Computed properties of Hf2Zr4BC3 (C2)

Hf2Zr4BC3 was derived from HfZr2C2 (Immm) by replacing 25% of the C by B in an ordered pattern.

We optimised the atoms and lattice with plane-wave r2SCAN, keeping the symmetry. For comparison we relaxed it with the hybrid HSE12s and PBEsol.

Computing times, on virtual CPUs of a shared AMD EPYC server
Method | k-points | One run
r2SCAN | 7×7×6 | 2.9 min on 1 CPU
PBEsol | 7×7×6 | 1.9 min on 1 CPU
HSE12s | 7×7×6 | 1.7 min on 8 CPUs
One run is the wall time to compute the 10-atom cell from scratch, at fixed geometry with those k-points, plus any analysis of its bands, orbitals and charges, which differs between methods.

The formation energy's elemental references include diamond-cubic C. HSE12s tends to make a metal's bands too wide and its moments too large, so a GGA is often nearer to measurement. HSE12s is a refit of the screened hybrid HSE06, with more exact exchange of half the range. The density of states is a broadened average over interpolated bands, and can be 20% or more from the value at the Fermi level itself.

The crystal is monoclinic (C2). Its primitive cell in fractional coordinates:
a, b, c = 5.758, 5.758, 5.798 Å; α, β, γ = 99.64°, 80.36°, 60.55°
B 0.086 0.586 0.75
C 0.5849 0.0849 0.25
C 0.4153 0.9153 0.75
C 0.9155 0.4155 0.25
Zr 0.1806 0.1685 0.496
Zr 0.6685 0.6806 0.004
Zr 0.3254 0.3182 0.0037
Zr 0.8182 0.8254 0.4963
Hf 0.9957 0.0099 0.002
Hf 0.5099 0.4957 0.498

Property | r2SCAN | HSE12s | PBEsol
Formation energy (eV/atom) | −0.775 | n/a | −0.687
Volume per atom (Å³) | 15.79 | 15.68 | 15.37
Bulk modulus (GPa) | n/a | n/a | 165
Density of states within 0.4 eV of E_F (states/eV per atom) | 0.41 | 0.35 | 0.46
Shear modulus (GPa) | n/a | n/a | 108
Debye temperature from elasticity (K) | n/a | n/a | 479

It has no band gap in r2SCAN, and the states at the Fermi level are mainly Zr d and Hf d. It has none in HSE12s either.

At 0 K, r2SCAN finds no imaginary vibration at the zone centre. Its r2SCAN energy of mixing from HfZr2C2 and HfZr2B2 in the Immm structure is −4 meV/atom.